MoIrCo5Al (Amm2)

The starting structure is that of Co3Al (P6_3/mmc), with 1/2 of the Al replaced by Mo and 1/6 of the Co replaced by Ir in one ordered arrangement.

The geometry is from r2SCAN (VASP, 450 eV cutoff) under symmetry constraints. Single-point runs followed with AM05 (Quantum ESPRESSO). Values from PBEsol (VASP) and the machine-learned potential MACE-MPA-0 follow a separate relaxation.

Computing times, on virtual CPUs of a shared Intel Xeon server
Method | k-points | One run
r2SCAN (VASP) | 9×8×8 | not given
r2SCAN (GPAW) | 9×8×8 | 3.7 min on 8 CPUs
PBEsol (VASP) | 9×8×8 | not given
AM05 (Quantum ESPRESSO) | 9×8×8 | not given
rSCAN (VASP) | 9×8×8 | not given
MACE-MPA-0 | n/a | under 1 s on 1 CPU
One run is the wall time to compute the 8-atom cell from scratch, at fixed geometry with those k-points, plus any analysis of its bands, orbitals and charges, which differs between methods.

The properties listed below are for a state with no moment on Co. The density of states is a broadened average over interpolated bands, and can be 20% or more from the value at the Fermi level itself. The k-mesh alone can make changes of about 3% in the density of states, so its trend here is hardly resolved.

The crystal is orthorhombic (Amm2). Its primitive cell in POSCAR format:
MoIrCo5Al
1.0
0 0 4.0997
-2.5522 -4.4439 0
2.5522 -4.4439 0
Al Co Mo Ir
1 5 1 1
Direct
0 0.3352 0.3352
0.5 0.673 0.1702
0.5 0.1648 0.1648
0.5 0.1702 0.673
0 0.321 0.8429
0 0.8429 0.321
0.5 0.6565 0.6565
0 0.8364 0.8364

Property | r2SCAN | PBEsol | MACE-MPA-0 | AM05
Formation energy (eV/atom) | 0.012 | −0.163 | −0.144 | n/a
Volume per atom (Å³) | 11.62 | 11.50 | 12.07 | n/a
Bulk modulus (GPa) | n/a | n/a | 203 | n/a
Density of states at E_F (states/eV per atom) | 1.09 | 1.19 | n/a | 1.18

It has no band gap in r2SCAN, and the states at the Fermi level are mainly Co d.

At 0 K, MACE-MPA-0 finds no imaginary vibration in a supercell of 64 atoms.